Relaxed structures: AgBr3

In AgBr3, every Ag atom was replaced by Cu or Au. Each began in the structure of AgBr3, and the atoms and the lattice relaxed within its symmetry.

AgBr3 (R-3m), relaxed in vdW-DF3-opt2 (Quantum ESPRESSO):
{"group": "R-3m", "cell": {"a": 4.155, "c": 24.513}, "sites": [["Ag", "3a", 0, 0, 0], ["Br", "3b", 0, 0, 0.5], ["Br", "6c", 0, 0, 0.3942]]}

AgBr3 (R-3m), relaxed in r2SCANh (our DFT code):
{"group": "R-3m", "cell": {"a": 4.257, "c": 24.1}, "sites": [["Ag", "3a", 0, 0, 0], ["Br", "3b", 0, 0, 0.5], ["Br", "6c", 0, 0, 0.3941]]}

CuBr3 (R-3m), unstable to distortion according to a learned potential, relaxed in PBEsol (our DFT code):
{"group": "R-3m", "cell": {"a": 3.843, "c": 23.764}, "sites": [["Br", "3b", 0, 0, 0.5], ["Br", "6c", 0, 0, 0.3901], ["Cu", "3a", 0, 0, 0]]}

CuBr3 (R-3m), unstable to distortion according to a learned potential, relaxed in vdW-DF3-opt2 (Quantum ESPRESSO):
{"group": "R-3m", "cell": {"a": 3.841, "c": 24.255}, "sites": [["Br", "3b", 0, 0, 0.5], ["Br", "6c", 0, 0, 0.3907], ["Cu", "3a", 0, 0, 0]]}

CuBr3 (R-3m), unstable to distortion according to a learned potential, relaxed in r2SCANh (our DFT code):
{"group": "R-3m", "cell": {"a": 3.932, "c": 23.702}, "sites": [["Br", "3b", 0, 0, 0.5], ["Br", "6c", 0, 0, 0.3912], ["Cu", "3a", 0, 0, 0]]}

CuBr3 (R-3m), unstable to distortion according to a learned potential, relaxed in HSE06 (our DFT code):
{"group": "R-3m", "cell": {"a": 4.023, "c": 23.464}, "sites": [["Br", "3b", 0, 0, 0.5], ["Br", "6c", 0, 0, 0.3912], ["Cu", "3a", 0, 0, 0]]}

AuBr3 (R-3m), unstable to distortion according to a learned potential, relaxed in vdW-DF3-opt2 (Quantum ESPRESSO):
{"group": "R-3m", "cell": {"a": 4.048, "c": 25.187}, "sites": [["Au", "3a", 0, 0, 0], ["Br", "3b", 0, 0, 0.5], ["Br", "6c", 0, 0, 0.3949]]}

AuBr3 (R-3m), unstable to distortion according to a learned potential, relaxed in HSE06 (our DFT code):
{"group": "R-3m", "cell": {"a": 4.284, "c": 23.985}, "sites": [["Au", "3a", 0, 0, 0], ["Br", "3b", 0, 0, 0.5], ["Br", "6c", 0, 0, 0.3936]]}

CuBr3 (R-3m), held on the lattice of AgBr3, relaxed in vdW-DF3-opt2 (Quantum ESPRESSO):
{"group": "R-3m", "cell": {"a": 4.155, "c": 24.511}, "sites": [["Br", "3b", 0, 0, 0.5], ["Br", "6c", 0, 0, 0.389], ["Cu", "3a", 0, 0, 0]]}

CuBr3 (R-3m), held on the lattice of AgBr3, relaxed in HSE06 (our DFT code):
{"group": "R-3m", "cell": {"a": 4.367, "c": 23.806}, "sites": [["Br", "3b", 0, 0, 0.5], ["Br", "6c", 0, 0, 0.3909], ["Cu", "3a", 0, 0, 0]]}
